Relaxed structures: HfZr2SiO8

In HfZr2SiO8, every Hf atom was replaced by Ti or Ge. Each began in the structure of HfZr2SiO8, and the atoms and the lattice relaxed within its symmetry.

HfZr2SiO8 (Cmm2), relaxed in PBE+U (our DFT code):
{"group": "Cmm2", "cell": {"a": 6.665, "b": 6.691, "c": 6.271}, "sites": [["Hf", "2b", 0, 0.5, 0.7391], ["O", "4d", 0.1828, 0, 0.2822], ["O", "4d", 0.1837, 0, 0.7187], ["O", "4e", 0, 0.2811, 0.5008], ["O", "4e", 0, 0.3077, 0.9982], ["Si", "2a", 0, 0, 0.5007], ["Zr", "2a", 0, 0, 0.9999], ["Zr", "2b", 0, 0.5, 0.2608]]}

TiZr2SiO8 (Cmm2), relaxed in PBE+U (our DFT code):
{"group": "Cmm2", "cell": {"a": 6.564, "b": 6.619, "c": 6.156}, "sites": [["O", "4d", 0.1819, 0, 0.2856], ["O", "4d", 0.19, 0, 0.7196], ["O", "4e", 0, 0.2885, 0.5124], ["O", "4e", 0, 0.3115, 0.9856], ["Si", "2a", 0, 0, 0.5053], ["Ti", "2b", 0, 0.5, 0.7357], ["Zr", "2a", 0, 0, 0.9942], ["Zr", "2b", 0, 0.5, 0.2584]]}

GeZr2SiO8 (Cmm2), relaxed in PBE+U (our DFT code):
{"group": "Cmm2", "cell": {"a": 6.507, "b": 6.557, "c": 6.133}, "sites": [["Ge", "2b", 0, 0.5, 0.7367], ["O", "4d", 0.181, 0, 0.2868], ["O", "4d", 0.194, 0, 0.7232], ["O", "4e", 0, 0.2883, 0.5126], ["O", "4e", 0, 0.3155, 0.9763], ["Si", "2a", 0, 0, 0.5084], ["Zr", "2a", 0, 0, 0.9944], ["Zr", "2b", 0, 0.5, 0.2626]]}

GeZr2SiO8 (Cmm2), held on the lattice of HfZr2SiO8, relaxed in PBE (VASP):
{"group": "Cmm2", "cell": {"a": 6.657, "b": 6.684, "c": 6.269}, "sites": [["Ge", "2b", 0, 0.5, 0.739], ["O", "4d", 0.1797, 0, 0.2865], ["O", "4d", 0.1895, 0, 0.7225], ["O", "4e", 0, 0.2924, 0.5128], ["O", "4e", 0, 0.3163, 0.9775], ["Si", "2a", 0, 0, 0.5061], ["Zr", "2a", 0, 0, 0.9912], ["Zr", "2b", 0, 0.5, 0.2654]]}

GeZr2SiO8 (Cmm2), held on the lattice of HfZr2SiO8, relaxed in PBE+U (our DFT code):
{"group": "Cmm2", "cell": {"a": 6.665, "b": 6.691, "c": 6.271}, "sites": [["Ge", "2b", 0, 0.5, 0.7391], ["O", "4d", 0.1796, 0, 0.2865], ["O", "4d", 0.1891, 0, 0.7224], ["O", "4e", 0, 0.293, 0.513], ["O", "4e", 0, 0.3163, 0.9774], ["Si", "2a", 0, 0, 0.506], ["Zr", "2a", 0, 0, 0.9907], ["Zr", "2b", 0, 0.5, 0.2656]]}
